Computed properties of C18H4F4N4Te4 (P-1)

C18H4F4N4Te4 was built from C18H4F4N4S4 (P-1) by replacing S by Te.

How was it computed?
We optimised the atoms and lattice with plane-wave HSE06+D3 in VASP, keeping the symmetry. For comparison we relaxed it with r2SCAN+D3(BJ) (our DFT code).

Computing times, on virtual CPUs of a shared AMD EPYC server
Method | k-points | One run
HSE06+D3 (VASP) | 4×3×1 | not given
r2SCAN+D3(BJ) (our DFT code) | 6×4×2 | 1.7 min on 2 CPUs
MS1 (VASP) | 6×4×2 | not given
r2SCAN+D4 (our DFT code) | 6×4×2 | 54 s on 2 CPUs
Hartree-Fock (our DFT code) | 3×2×1 | 1.8 min on 2 CPUs
One run is the wall time to compute the 34-atom cell from scratch, at fixed geometry with those k-points, plus any analysis of its bands, orbitals and charges, which differs between methods. Semilocal runs correct the energies, forces and stresses of HSE06+D3 (VASP) for a coarse k-mesh, and a single run's time leaves them out.

Spin-orbit coupling is left out of the properties listed below, though the crystal holds Te. The formation energy's elemental references include diamond-cubic C. HSE06+D3 (VASP): In tests on layered crystals, this functional mostly had a layer's own lattice within 1%, but put the layers 2 to 3% too far apart. The HSE06+D3 k-mesh is coarse, which can put its gap about 0.05 eV off.

Where are the atoms?
data_C18H4F4N4Te4
_symmetry_space_group_name_H-M 'P-1'
_symmetry_Int_Tables_number 2
_cell_length_a 4.354
_cell_length_b 6.927
_cell_length_c 16.425
_cell_angle_alpha 84.78
_cell_angle_beta 86.07
_cell_angle_gamma 85.32
loop_
_atom_site_label
_atom_site_fract_x
_atom_site_fract_y
_atom_site_fract_z
H1 0.1723 0.6279 0.3066
H2 0.0324 0.0627 0.6086
C1 0.9204 0.0226 0.0346
C2 0.568 0.2346 0.1689
C3 0.2681 0.3283 0.2796
C4 0.1281 0.4779 0.325
C5 0.0656 0.5705 0.609
C6 0.1228 0.7655 0.5855
C7 0.0139 0.0863 0.3723
C8 0.2144 0.1311 0.3036
C9 0.5267 0.0346 0.1949
N1 0.4483 0.375 0.2113
N2 0.6463 0.0137 0.7398
F1 0.2105 0.4325 0.5653
F2 0.6825 0.1981 0.4796
Te1 0.7997 0.3111 0.0572
Te2 0.2443 0.1825 0.8734

What does the calculation predict?
Property | HSE06+D3 | r2SCAN+D3(BJ)
Band gap (eV) | 1.84 | 1.26
Formation energy (eV/atom) | n/a | −0.023
Volume per atom (Å³) | 14.43 | 13.91
Harmonic-mean hole mass (m_e) | 1.86 | 2.02

In HSE06+D3 the gap is nearly direct. Hartree-Fock typically makes a semiconductor's gap 5.9 eV too wide. Hartree-Fock in our DFT code disagrees on the band gap, giving 7.09 eV. Local-orbital LDA in the program CP2K disagrees on the volume per atom, giving 12.88 Å³. The machine-learned potential SevenNet-0+D3(BJ) has no result, as it relaxes the parent to another structure.

What is known of its stability?
At 0 K, rVV10 in our DFT code finds no imaginary vibration at the zone centre.